Crystal record: Mg2ZnBe3As3H3 (R3)

Mg2ZnBe3As3H3 was built from CaBePH (P3m1) by replacing Ca by Mg, then replacing P by As, then replacing 33.3% of the Mg by Zn in an ordered pattern.

How was it computed?
The geometry is from PBEsol (420 eV cutoff) under symmetry constraints. Values from the hybrid HSE06, the machine-learned potential PET-OMat-S and r2SCAN follow a separate relaxation.

Computing times, on virtual CPUs of a shared AMD EPYC server
Method | k-points | One run
PBEsol | 7×7×7 | 48 s on 1 CPU
r2SCAN | 7×7×7 | 56 s on 1 CPU
HSE06 | 7×7×7 | 65 s on 8 CPUs
PET-OMat-S | n/a | under 1 s on 1 CPU
One run is the wall time to compute the 12-atom cell from scratch, at fixed geometry with those k-points, plus any analysis of its bands, orbitals and charges, which differs between methods.

A machine-learned potential finds that this structure, once disturbed, distorts and gains at least 43 meV per atom. HSE06 tends to make a metal's bands too wide and its moments too large, so a GGA is often nearer to measurement. The density of states is a broadened average over interpolated bands, and can be 20% or more from the value at the Fermi level itself.

Where are the atoms?
The crystal is trigonal (R3). Its primitive cell in extended XYZ format, in Å:
12
Lattice="3.6618 0 4.3883 -1.8309 3.1712 4.3883 -1.8309 -3.1712 4.3883" pbc="T T T"
H -1.767 -1.018 4.794
H 0.002 2.04 4.794
H 1.765 -1.021 4.794
Be -1.808 -1.088 6.246
Be -0.038 2.11 6.246
Be 1.846 -1.022 6.246
As 0.043 -2.126 6.943
As 1.82 1.1 6.943
As -1.863 1.026 6.943
Zn 0 0 12.931
Mg 0 0 4.381
Mg 0 0 8.87

What does the calculation predict?
Formation energy (eV/atom): PBEsol gives −0.113, HSE06 gives −0.161, PET-OMat-S gives −0.104, r2SCAN gives −0.165
Volume per atom (Å³): PBEsol gives 12.74, HSE06 gives 13.39, PET-OMat-S gives 13.21, r2SCAN gives 13.67
Density of states within 0.4 eV of E_F (states/eV per atom): PBEsol gives 0.12, HSE06 gives 0.07, r2SCAN gives 0.07

It has no band gap in PBEsol. It has none in HSE06 either.

What is known of its stability?
At 0 K, PBEsol finds it unstable, with imaginary vibration at the zone centre (down to 72i cm⁻¹).